Computed properties of CoAgAl2 (Fm-3m)

CoAgAl2 was built from CoCuAl2 (Fm-3m; itself made from IrCoAl2 by substitution) by replacing Cu by Ag.

Method
The geometry is from PBEsol (420 eV cutoff) under symmetry constraints. Values from the machine-learned potential PET-OMat-S follow a separate relaxation.

Computing times, on virtual CPUs of a shared Intel Xeon (Granite Rapids) server
Method | k-points | One run
PBEsol | 11×11×11 | 8.8 s on 1 CPU
r2SCAN | 11×11×11 | 10 s on 1 CPU
PET-OMat-S | n/a | under 1 s on 1 CPU
One run is the wall time to compute the 4-atom cell from scratch, at fixed geometry with those k-points, plus any analysis of its bands, orbitals and charges, which differs between methods.

The properties listed below are for a state with no moment on Co. The plasma energy is the unscreened one, from the bands' slopes on the Fermi surface, which was sampled on a fine grid of its own, and not on the k-mesh. It is not the plasmon's energy, which is shifted by transitions between bands. Among metals that have been measured, Drude fits to optical data mostly come within 10% of such values for simple and noble metals. They are up to about 40% lower for transition metals and their compounds, and lower still for strongly correlated ones. The resistivity is only the part that phonons cause in a perfect, ordered crystal, by the Boltzmann equation with harmonic phonons and no thermal expansion. In tests, half of 39 compounds measured 1.2 to 2 times PBEsol's, in part from their defects. A third measured more, carbides often several times as much, and a few somewhat less.

Properties
Property | PBEsol | PET-OMat-S
Formation energy (eV/atom) | −0.208 | −0.185
Volume per atom (Å³) | 13.51 | 13.96
Resistivity from phonons at 300 K (mean over directions), in μΩ cm | 14.3 | n/a
Drude plasma energy (mean over directions), in eV | 6.01 | n/a

It has no band gap in PBEsol, and the states at the Fermi level are mainly Co d and Al p. The force field EAM disagrees on the volume per atom, giving 15.81 Å³.

Stability
At 0 K, PBEsol finds no imaginary vibration in a supercell of 108 atoms.

Structure
{"space_group": "Fm-3m (No. 225)", "abc_angstrom": [6.001, 6.001, 6.001], "angles": [90, 90, 90], "sites": [["Al", "8c", 0.25, 0.25, 0.25], ["Co", "4a", 0, 0, 0], ["Ag", "4b", 0, 0, 0.5]]}